Relaxed structures: TaNb2W3Al2

In TaNb2W3Al2, every Nb atom was replaced by Ti or Mo. Each began in the structure of TaNb2W3Al2, and the atoms and the lattice relaxed within its symmetry.

TaNb2W3Al2 (C2), relaxed in PBEsol (GPAW):
{"group": "C2", "cell": {"a": 7.113, "b": 7.132, "c": 5.066, "beta": 90.25}, "sites": [["Al", "4c", 0.2497, 0.0002, 0.2484], ["Nb", "4c", 0.1265, 0.3736, 0.2472], ["Ta", "2b", 0, 0.7542, 0.5], ["W", "2a", 0, 0.7506, 0], ["W", "4c", 0.1245, 0.1239, 0.7505]]}

TaTi2W3Al2 (C2), relaxed in PBEsol (GPAW):
{"group": "C2", "cell": {"a": 7.008, "b": 7.082, "c": 5.066, "beta": 90.67}, "sites": [["Al", "4c", 0.2488, 0.5009, 0.7541], ["Ta", "2b", 0, 0.7617, 0.5], ["Ti", "4c", 0.1313, 0.3689, 0.2398], ["W", "2a", 0, 0.7516, 0], ["W", "4c", 0.1266, 0.1236, 0.7452]]}

TaMo2W3Al2 (C2), relaxed in PBEsol (GPAW):
{"group": "C2", "cell": {"a": 7.022, "b": 7.024, "c": 4.995, "beta": 90.04}, "sites": [["Al", "4c", 0.2487, 0.4999, 0.7515], ["Mo", "4c", 0.1256, 0.3746, 0.2491], ["Ta", "2b", 0, 0.751, 0.5], ["W", "2a", 0, 0.7512, 0], ["W", "4c", 0.1243, 0.1244, 0.7507]]}
